Relaxed structures: AuIn2

In AuIn2, every Au atom was replaced by Cd or Sn. Each began in the structure of AuIn2, and the atoms and the lattice relaxed within its symmetry.

AuIn2 (Fm-3m), relaxed in PBE (Quantum ESPRESSO):
{"group": "Fm-3m", "cell": {"a": 6.7}, "sites": [["Au", "4a", 0, 0, 0], ["In", "8c", 0.25, 0.25, 0.25]]}

AuIn2 (Fm-3m), relaxed in BLYP+SOC (VASP):
{"group": "Fm-3m", "cell": {"a": 6.917}, "sites": [["Au", "4a", 0, 0, 0], ["In", "8c", 0.25, 0.25, 0.25]]}

CdIn2 (Fm-3m), unstable to distortion according to a learned potential, relaxed in BLYP+SOC (VASP):
{"group": "Fm-3m", "cell": {"a": 7.299}, "sites": [["Cd", "4a", 0, 0, 0], ["In", "8c", 0.25, 0.25, 0.25]]}

CdIn2 (Fm-3m), unstable to distortion according to a learned potential, relaxed in r2SCAN (GPAW):
{"group": "Fm-3m", "cell": {"a": 6.86}, "sites": [["Cd", "4a", 0, 0, 0], ["In", "8c", 0.25, 0.25, 0.25]]}

SnIn2 (Fm-3m), relaxed in PBE (Quantum ESPRESSO):
{"group": "Fm-3m", "cell": {"a": 7.267}, "sites": [["In", "8c", 0.25, 0.25, 0.25], ["Sn", "4a", 0, 0, 0]]}

SnIn2 (Fm-3m), relaxed in BLYP+SOC (VASP):
{"group": "Fm-3m", "cell": {"a": 7.501}, "sites": [["In", "8c", 0.25, 0.25, 0.25], ["Sn", "4a", 0, 0, 0]]}

CdIn2 (Fm-3m), held on the lattice of AuIn2, relaxed in PBE (Quantum ESPRESSO):
{"group": "Fm-3m", "cell": {"a": 6.7}, "sites": [["Cd", "4a", 0, 0, 0], ["In", "8c", 0.25, 0.25, 0.25]]}

CdIn2 (Fm-3m), held on the lattice of AuIn2, relaxed in BLYP+SOC (VASP):
{"group": "Fm-3m", "cell": {"a": 6.916}, "sites": [["Cd", "4a", 0, 0, 0], ["In", "8c", 0.25, 0.25, 0.25]]}

CdIn2 (Fm-3m), held on the lattice of AuIn2, relaxed in r2SCAN (GPAW):
{"group": "Fm-3m", "cell": {"a": 6.574}, "sites": [["Cd", "4a", 0, 0, 0], ["In", "8c", 0.25, 0.25, 0.25]]}
